Computed properties of In5AlP4As2 (P3m1)

The starting structure is that of InP (P6_3mc), with 1/6 of the In replaced by Al and 1/3 of the P replaced by As in one ordered arrangement.

Method
The geometry is from r2SCAN (VASP, 450 eV cutoff) under symmetry constraints. Single-point runs followed with the hybrid HSE06@PBE (GPAW). Values from PBEsol (Quantum ESPRESSO) and the machine-learned potential MACE-MPA-0 follow a separate relaxation.

Computing times, on virtual CPUs of a shared Intel Xeon server
Method | k-points | One run
r2SCAN (VASP) | 7×7×1 | not given
r2SCAN (GPAW) | 7×7×1 | 92 s on 8 CPUs
PBEsol (Quantum ESPRESSO) | 7×7×1 | not given
SCAN (VASP) | 7×7×1 | not given
HSE06@PBE (GPAW) | 4×4×1 | 96 s on 4 CPUs
MACE-MPA-0 | n/a | under 1 s on 1 CPU
One run is the wall time to compute the 12-atom cell from scratch, at fixed geometry with those k-points, plus any analysis of its bands, orbitals and charges, which differs between methods.

The formation energy's elemental references include orthorhombic P.

Structure
The crystal is trigonal (P3m1). Its primitive cell in extended XYZ format, in Å:
12
Lattice="-2.0811 3.6046 0 -2.0811 -3.6046 0 0 0 20.5386" pbc="T T T"
Al 0 0 17.025
P 0 0 14.652
P 0 0 7.796
P -2.081 1.202 11.221
P 0 0 0.763
As -2.081 1.202 17.781
As -2.081 1.202 4.297
In -2.081 1.202 20.436
In 0 0 10.358
In -2.081 1.202 13.781
In 0 0 3.32
In -2.081 1.202 6.936

Al has 3 As at 2.52 and 1 P at 2.37 Å.

Stability
At 0 K, MACE-MPA-0 finds no imaginary vibration in a supercell of 48 atoms.

Properties
Property | Method and value
Band gap (eV) | r2SCAN gives 0.91, HSE06@PBE gives 1.12, PBEsol gives 0.42
Formation energy (eV/atom) | r2SCAN gives −0.407, PBEsol gives −0.235, MACE-MPA-0 gives −0.274
Volume per atom (Å³) | r2SCAN gives 25.68, PBEsol gives 25.35, MACE-MPA-0 gives 26.53
Bulk modulus (GPa) | MACE-MPA-0 gives 63
Harmonic-mean electron mass (m_e) | r2SCAN gives 0.082
Harmonic-mean hole mass (m_e) | r2SCAN gives 0.22

In r2SCAN the gap is direct; the conduction edge is mainly In s and P s.